Relaxed structures: Au4Al

In Au4Al, every Au atom was replaced by Cu, Zn or Ag. Each began in the structure of Au4Al, and the atoms and the lattice relaxed within its symmetry.

Au4Al (Cmmm), relaxed in GAM (VASP):
{"group": "Cmmm", "cell": {"a": 4.435, "b": 9.818, "c": 4.47}, "sites": [["Al", "2a", 0, 0, 0], ["Au", "4i", 0, 0.35, 0], ["Au", "4j", 0, 0.1463, 0.5]]}

Au4Al (Cmmm), relaxed in r2SCAN+D4+SOC (our DFT code):
{"group": "Cmmm", "cell": {"a": 4.248, "b": 9.83, "c": 4.243}, "sites": [["Al", "2a", 0, 0, 0], ["Au", "4i", 0, 0.3521, 0], ["Au", "4j", 0, 0.1466, 0.5]]}

Au4Al (Cmmm), relaxed in HSE06 (our DFT code):
{"group": "Cmmm", "cell": {"a": 4.306, "b": 9.787, "c": 4.318}, "sites": [["Al", "2a", 0, 0, 0], ["Au", "4i", 0, 0.3512, 0], ["Au", "4j", 0, 0.1462, 0.5]]}

Cu4Al (Cmmm), unstable to distortion according to a learned potential, relaxed in r2SCAN (our DFT code):
{"group": "Cmmm", "cell": {"a": 4.056, "b": 8.193, "c": 4.084}, "sites": [["Al", "2a", 0, 0, 0], ["Cu", "4i", 0, 0.3363, 0], ["Cu", "4j", 0, 0.1605, 0.5]]}

Cu4Al (Cmmm), unstable to distortion according to a learned potential, relaxed in PBEsol (our DFT code):
{"group": "Cmmm", "cell": {"a": 3.982, "b": 8.395, "c": 4.001}, "sites": [["Al", "2a", 0, 0, 0], ["Cu", "4i", 0, 0.3369, 0], ["Cu", "4j", 0, 0.1597, 0.5]]}

Cu4Al (Cmmm), unstable to distortion according to a learned potential, relaxed in GAM (VASP):
{"group": "Cmmm", "cell": {"a": 4.196, "b": 8.308, "c": 4.245}, "sites": [["Al", "2a", 0, 0, 0], ["Cu", "4i", 0, 0.3383, 0], ["Cu", "4j", 0, 0.1572, 0.5]]}

Cu4Al (Cmmm), unstable to distortion according to a learned potential, relaxed in r2SCAN+D4+SOC (our DFT code):
{"group": "Cmmm", "cell": {"a": 4.023, "b": 8.204, "c": 4.051}, "sites": [["Al", "2a", 0, 0, 0], ["Cu", "4i", 0, 0.3367, 0], ["Cu", "4j", 0, 0.1602, 0.5]]}

Cu4Al (Cmmm), unstable to distortion according to a learned potential, relaxed in HSE06 (our DFT code):
{"group": "Cmmm", "cell": {"a": 4.13, "b": 8.182, "c": 4.193}, "sites": [["Al", "2a", 0, 0, 0], ["Cu", "4i", 0, 0.336, 0], ["Cu", "4j", 0, 0.159, 0.5]]}

Zn4Al (Cmmm), unstable to distortion according to a learned potential, relaxed in PBEsol (our DFT code):
{"group": "Cmmm", "cell": {"a": 4.421, "b": 8.302, "c": 4.373}, "sites": [["Al", "2a", 0, 0, 0], ["Zn", "4i", 0, 0.3383, 0], ["Zn", "4j", 0, 0.1616, 0.5]]}

Zn4Al (Cmmm), unstable to distortion according to a learned potential, relaxed in GAM (VASP) (doubtful: it relaxed to a cell whose proportions differ from the given one's by over 8%):
{"group": "Cmmm", "cell": {"a": 4.387, "b": 9.061, "c": 4.404}, "sites": [["Al", "2a", 0, 0, 0], ["Zn", "4i", 0, 0.339, 0], ["Zn", "4j", 0, 0.1545, 0.5]]}

Zn4Al (Cmmm), unstable to distortion according to a learned potential, relaxed in r2SCAN+D4+SOC (our DFT code):
{"group": "Cmmm", "cell": {"a": 4.389, "b": 8.343, "c": 4.358}, "sites": [["Al", "2a", 0, 0, 0], ["Zn", "4i", 0, 0.3373, 0], ["Zn", "4j", 0, 0.1604, 0.5]]}

Zn4Al (Cmmm), unstable to distortion according to a learned potential, relaxed in HSE06 (our DFT code):
{"group": "Cmmm", "cell": {"a": 4.556, "b": 8.369, "c": 4.476}, "sites": [["Al", "2a", 0, 0, 0], ["Zn", "4i", 0, 0.3392, 0], ["Zn", "4j", 0, 0.1594, 0.5]]}

Ag4Al (Cmmm), relaxed in PBEsol (our DFT code):
{"group": "Cmmm", "cell": {"a": 4.288, "b": 9.58, "c": 4.326}, "sites": [["Ag", "4i", 0, 0.3468, 0], ["Ag", "4j", 0, 0.1503, 0.5], ["Al", "2a", 0, 0, 0]]}

Ag4Al (Cmmm), relaxed in GAM (VASP):
{"group": "Cmmm", "cell": {"a": 4.52, "b": 9.679, "c": 4.592}, "sites": [["Ag", "4i", 0, 0.3457, 0], ["Ag", "4j", 0, 0.1489, 0.5], ["Al", "2a", 0, 0, 0]]}

Ag4Al (Cmmm), relaxed in r2SCAN+D4+SOC (our DFT code):
{"group": "Cmmm", "cell": {"a": 4.313, "b": 9.583, "c": 4.365}, "sites": [["Ag", "4i", 0, 0.3468, 0], ["Ag", "4j", 0, 0.1499, 0.5], ["Al", "2a", 0, 0, 0]]}

Ag4Al (Cmmm), relaxed in HSE06 (our DFT code):
{"group": "Cmmm", "cell": {"a": 4.348, "b": 9.735, "c": 4.434}, "sites": [["Ag", "4i", 0, 0.3465, 0], ["Ag", "4j", 0, 0.1487, 0.5], ["Al", "2a", 0, 0, 0]]}

Zn4Al (Cmmm), held on the lattice of Au4Al, relaxed in r2SCAN (our DFT code):
{"group": "Cmmm", "cell": {"a": 4.291, "b": 9.857, "c": 4.278}, "sites": [["Al", "2a", 0, 0, 0], ["Zn", "4i", 0, 0.3342, 0], ["Zn", "4j", 0, 0.1613, 0.5]]}

Zn4Al (Cmmm), held on the lattice of Au4Al, relaxed in PBEsol (our DFT code):
{"group": "Cmmm", "cell": {"a": 4.255, "b": 9.794, "c": 4.24}, "sites": [["Al", "2a", 0, 0, 0], ["Zn", "4i", 0, 0.3355, 0], ["Zn", "4j", 0, 0.1625, 0.5]]}

Zn4Al (Cmmm), held on the lattice of Au4Al, relaxed in GAM (VASP):
{"group": "Cmmm", "cell": {"a": 4.435, "b": 9.817, "c": 4.47}, "sites": [["Al", "2a", 0, 0, 0], ["Zn", "4i", 0, 0.3386, 0], ["Zn", "4j", 0, 0.1528, 0.5]]}

Zn4Al (Cmmm), held on the lattice of Au4Al, relaxed in r2SCAN+D4+SOC (our DFT code):
{"group": "Cmmm", "cell": {"a": 4.248, "b": 9.83, "c": 4.242}, "sites": [["Al", "2a", 0, 0, 0], ["Zn", "4i", 0, 0.3348, 0], ["Zn", "4j", 0, 0.1615, 0.5]]}

Zn4Al (Cmmm), held on the lattice of Au4Al, relaxed in HSE06 (our DFT code):
{"group": "Cmmm", "cell": {"a": 4.307, "b": 9.786, "c": 4.317}, "sites": [["Al", "2a", 0, 0, 0], ["Zn", "4i", 0, 0.3372, 0], ["Zn", "4j", 0, 0.158, 0.5]]}
